Relaxed structures: Mg3Cu5

In Mg3Cu5, a fraction x of the Cu atoms was replaced by Ag. Every composition used one cell of 8 atoms with 5 of these sites, and the atoms and the lattice relaxed.

Mg3Cu5 (C222), relaxed in PBEsol (Quantum ESPRESSO):
{"group": "C222", "cell": {"a": 5.265, "b": 7.866, "c": 5.305}, "sites": [["Cu", "2b", 0, 0.5, 0], ["Cu", "2c", 0, 0.5, 0.5], ["Cu", "2d", 0, 0, 0.5], ["Cu", "4k", 0.25, 0.25, 0.7664], ["Mg", "2a", 0, 0, 0], ["Mg", "4k", 0.25, 0.25, 0.2811]]}

Mg3Cu5 (C222), relaxed in LDA (VASP):
{"group": "C222", "cell": {"a": 5.207, "b": 7.803, "c": 5.25}, "sites": [["Cu", "2b", 0, 0.5, 0], ["Cu", "2c", 0, 0.5, 0.5], ["Cu", "2d", 0, 0, 0.5], ["Cu", "4k", 0.25, 0.25, 0.768], ["Mg", "2a", 0, 0, 0], ["Mg", "4k", 0.25, 0.25, 0.2826]]}

Mg3Cu3Ag2 (C222), relaxed in LDA (VASP):
{"group": "C222", "cell": {"a": 5.379, "b": 8.072, "c": 5.415}, "sites": [["Ag", "2b", 0, 0.5, 0], ["Ag", "2d", 0, 0, 0.5], ["Cu", "2c", 0, 0.5, 0.5], ["Cu", "4k", 0.25, 0.25, 0.7641], ["Mg", "2a", 0, 0, 0], ["Mg", "4k", 0.25, 0.25, 0.2805]]}

Mg3Cu2Ag3 (C222), relaxed in LDA (VASP):
{"group": "C222", "cell": {"a": 5.361, "b": 8.397, "c": 5.448}, "sites": [["Ag", "2d", 0, 0, 0.5], ["Ag", "4k", 0.25, 0.25, 0.7915], ["Cu", "2b", 0, 0.5, 0], ["Cu", "2c", 0, 0.5, 0.5], ["Mg", "2a", 0, 0, 0], ["Mg", "4k", 0.25, 0.25, 0.2948]]}

Mg3CuAg4 (C222), relaxed in LDA (VASP):
{"group": "C222", "cell": {"a": 5.473, "b": 8.459, "c": 5.521}, "sites": [["Ag", "2b", 0, 0.5, 0], ["Ag", "2d", 0, 0, 0.5], ["Ag", "4k", 0.25, 0.25, 0.773], ["Cu", "2c", 0, 0.5, 0.5], ["Mg", "2a", 0, 0, 0], ["Mg", "4k", 0.25, 0.25, 0.2868]]}

Mg3Ag5 (C222), relaxed in LDA (VASP):
{"group": "C222", "cell": {"a": 5.567, "b": 8.527, "c": 5.608}, "sites": [["Ag", "2b", 0, 0.5, 0], ["Ag", "2c", 0, 0.5, 0.5], ["Ag", "2d", 0, 0, 0.5], ["Ag", "4k", 0.25, 0.25, 0.7779], ["Mg", "2a", 0, 0, 0], ["Mg", "4k", 0.25, 0.25, 0.2847]]}
